Computed properties of Pb4S6SeTe (R3m)

Pb4S6SeTe was derived from Sn4S6SeTe (R3m; itself made from SnS2 by substitution) by replacing Sn by Pb.

How was it computed?
The geometry is from r2SCAN (our DFT code, 500 eV cutoff) under symmetry constraints. Values from PBEsol (our DFT code) and the machine-learned potential PET-OMat-S follow a separate relaxation.

Computing times, on virtual CPUs of a shared AMD EPYC server
Method | k-points | One run
r2SCAN (our DFT code) | 5×5×5 | 1.7 min on 1 CPU
r2SCAN (VASP) | 5×5×5 | not given
PBEsol (our DFT code) | 5×5×5 | 51 s on 1 CPU
LAK (VASP) | 5×5×5 | not given
TM (VASP) | 5×5×5 | not given
HSE06 (VASP) | 3×3×3 | not given
PET-OMat-S | n/a | under 1 s on 1 CPU
One run is the wall time to compute the 12-atom cell from scratch, at fixed geometry with those k-points, plus any analysis of its bands, orbitals and charges, which differs between methods.

An atom moved by 1.6 Å as the cell relaxed, so its bonds may not be those that it was built with. A machine-learned potential finds that this structure, once disturbed, distorts and gains at least 23 meV per atom. The formation energy's elemental references include the S8 molecule.

Where are the atoms?
The crystal is trigonal (R3m). Its primitive cell in extended XYZ format, in Å:
12
Lattice="3.8209 2.206 7.155 -3.8209 2.206 7.155 0 -4.412 7.155" pbc="T T T"
S -1.977 -1.141 9.401
S 1.977 -1.141 9.401
S 0 2.283 9.401
S 1.92 1.108 6.147
S -1.92 1.108 6.147
S 0 -2.217 6.147
Se 0 0 2.8
Pb 1.91 1.103 11.627
Pb -1.91 1.103 11.627
Pb 0 0 7.517
Pb 0 -2.205 11.627
Te 0 0 15.482

Te has 3 S at 2.38 Å.

What is known of its stability?
At 0 K, PBEsol finds no imaginary vibration at the zone centre.

What does the calculation predict?
Property | r2SCAN | PBEsol | PET-OMat-S
Formation energy (eV/atom) | −0.240 | −0.131 | −0.139
Volume per atom (Å³) | 30.15 | 28.56 | 31.69
Bulk modulus (GPa) | n/a | n/a | 13
Highest TO phonon at Γ (cm⁻¹) | n/a | 324 | 325

It has no band gap in r2SCAN. The hybrid B1WC in the program VASP has no result, as it ends with partly filled bands, in which exact exchange at long range can trap a run.